Computed properties of Au2P3Cl3 (Pmmm)

Au2P3Cl3 was built from Ag2P3Cl3 (Pmmm; itself made from AgTe3 by substitution) by replacing Ag by Au.

The geometry is from PBE (GPAW, 550 eV cutoff) under symmetry constraints. Values from the machine-learned potential PET-OMAD-S and PBE+D3(BJ) (VASP) follow a separate relaxation.

Computing times, on virtual CPUs of a shared server
Method | k-points | One run
PBE (GPAW) | 14×8×4 | 3.5 min on 8 CPUs
PBE+D3(BJ) (VASP) | 14×8×4 | not given
r2SCAN (VASP) | 14×8×4 | not given
PET-OMAD-S | n/a | under 1 s on 1 CPU
One run is the wall time to compute the 8-atom cell from scratch, at fixed geometry with those k-points, plus any analysis of its bands, orbitals and charges, which differs between methods.

A machine-learned potential finds that this structure, once disturbed, distorts and gains at least 547 meV per atom. The density of states is a broadened average over interpolated bands, and can be 20% or more from the value at the Fermi level itself. The formation energy's elemental references include orthorhombic P.

data_Au2P3Cl3
_symmetry_space_group_name_H-M 'Pmmm'
_symmetry_Int_Tables_number 47
_cell_length_a 2.928
_cell_length_b 5.152
_cell_length_c 11.191
_cell_angle_alpha 90
_cell_angle_beta 90
_cell_angle_gamma 90
loop_
_atom_site_label
_atom_site_fract_x
_atom_site_fract_y
_atom_site_fract_z
P1 0 0 0.5
P2 0 0.5 0.2149
Cl1 0 0 0.2833
Cl2 0 0.5 0.5
Au1 0 0 0
Au2 0 0.5 0

Property | Method and value
Formation energy (eV/atom) | PBE gives 0.325, PET-OMAD-S gives 0.287, PBE+D3(BJ) gives 0.294
Volume per atom (Å³) | PBE gives 21.10, PET-OMAD-S gives 19.73, PBE+D3(BJ) gives 19.78
Density of states at E_F (states/eV per atom) | PBE gives 0.49, PBE+D3(BJ) gives 0.46

It has no band gap in PBE.

At 0 K, PET-OMAD-S finds it unstable, with imaginary vibration at the zone centre (down to 276i cm⁻¹). In PBE it is unstable against its elements.